TiNbRu4Al2 (R-3m)

The starting structure is that of NbRu2Al (Fm-3m), with 1/2 of the Nb replaced by Ti in one ordered arrangement.

How was it computed?
Structure relaxed by PBEsol in a DFT program. Relaxed separately: the machine-learned potential PET-OMat-S.

Computing times, on virtual CPUs of a shared Intel Xeon (Granite Rapids) server
Method | k-points | One run
PBEsol | 10×10×10 | 58 s on 2 CPUs
r2SCAN | 10×10×10 | 2.8 min on 1 CPU
PET-OMat-S | n/a | under 1 s on 1 CPU
One run is the wall time to compute the 8-atom cell from scratch, at fixed geometry with those k-points, plus any analysis of its bands, orbitals and charges, which differs between methods.

The density of states is a broadened average over interpolated bands, and can be 20% or more from the value at the Fermi level itself.

What does the calculation predict?
Property | Method and value
Formation energy (eV/atom) | PBEsol gives −0.696, PET-OMat-S gives −0.693
Volume per atom (Å³) | PBEsol gives 14.02, PET-OMat-S gives 14.50
Bulk modulus (GPa) | PBEsol gives 238, PET-OMat-S gives 213
Density of states at E_F (states/eV per atom) | PBEsol gives 0.55
Shear modulus (GPa) | PBEsol gives 110, PET-OMat-S gives 97
Highest phonon at Γ (cm⁻¹) | PBEsol gives 323, PET-OMat-S gives 306

It has no band gap in PBEsol, and the states at the Fermi level are mainly Ru d.

What is known of its stability?
At 0 K, PBEsol finds no imaginary vibration at the zone centre.

Where are the atoms?
The crystal is trigonal (R-3m). Its primitive cell in extended XYZ format, in Å:
8
Lattice="-2.1488 3.7219 0 2.1488 3.7219 0 -2.1488 -1.2406 -7.0128" pbc="T T T"
Al 0 2.481 -1.721
Al -2.149 3.722 -5.292
Ti 0 0 0
Nb -2.149 1.241 -3.506
Ru -2.149 3.722 -2.624
Ru 0 2.481 -4.389
Ru -2.149 1.241 -6.139
Ru 0 4.963 -0.873